Relaxed structures: ZnHfO3

Biaxial strain was applied to ZnHfO3 in the (11-20) plane. Positive strain is tensile. Indices refer to the conventional cell of the ordered crystal (R3c). The atoms and the rest of the lattice relaxed, so that the only stress is the imposed one.

ZnHfO3 (R3c), -2% biaxial strain in the (11-20) plane, relaxed in PBE (VASP):
{"group": "Cc", "cell": {"a": 9.045, "b": 5.417, "c": 5.604, "beta": 122.55}, "sites": [["Hf", "4a", 0.2498, 0.2487, 0.5041], ["O", "4a", 0.1648, 0.445, 0.7196], ["O", "4a", 0.3041, 0.0841, 0.2136], ["O", "4a", 0.4975, 0.3917, 0.7148], ["Zn", "4a", 0.0324, 0.2463, 0.8437]]}

ZnHfO3 (R3c), -1% biaxial strain in the (11-20) plane, relaxed in PBE (VASP):
{"group": "Cc", "cell": {"a": 9.138, "b": 5.373, "c": 5.661, "beta": 122.55}, "sites": [["Hf", "4a", 0.2501, 0.2494, 0.5025], ["O", "4a", 0.1653, 0.4435, 0.7192], ["O", "4a", 0.3046, 0.083, 0.2161], ["O", "4a", 0.4976, 0.3905, 0.7166], ["Zn", "4a", 0.031, 0.248, 0.8414]]}

ZnHfO3 (R3c), +1% biaxial strain in the (11-20) plane, relaxed in PBE (VASP):
{"group": "Cc", "cell": {"a": 9.322, "b": 5.287, "c": 5.776, "beta": 122.55}, "sites": [["Hf", "4a", 0.2507, 0.2505, 0.5], ["O", "4a", 0.1665, 0.4413, 0.7189], ["O", "4a", 0.3064, 0.0805, 0.2222], ["O", "4a", 0.4977, 0.3886, 0.7216], ["Zn", "4a", 0.0273, 0.2521, 0.8331]]}

ZnHfO3 (R3c), +2% biaxial strain in the (11-20) plane, relaxed in PBE (VASP):
{"group": "Cc", "cell": {"a": 9.415, "b": 5.253, "c": 5.833, "beta": 122.55}, "sites": [["Hf", "4a", 0.2509, 0.2508, 0.499], ["O", "4a", 0.1682, 0.4396, 0.7211], ["O", "4a", 0.3082, 0.0784, 0.2274], ["O", "4a", 0.4979, 0.3873, 0.7261], ["Zn", "4a", 0.0234, 0.2541, 0.8222]]}

ZnHfO3 (R3c), +2% biaxial strain in the (11-20) plane, other dimensions held, relaxed in PBE (VASP) (doubtful: a control may not isolate what it is meant to, or may not be quite as described):
{"group": "Cc", "cell": {"a": 9.415, "b": 5.329, "c": 5.833, "beta": 122.55}, "sites": [["Hf", "4a", 0.2497, 0.25, 0.4992], ["O", "4a", 0.1809, 0.4312, 0.7476], ["O", "4a", 0.3183, 0.069, 0.2501], ["O", "4a", 0.4997, 0.3856, 0.7488], ["Zn", "4a", 0.0001, 0.2522, 0.7502]]}
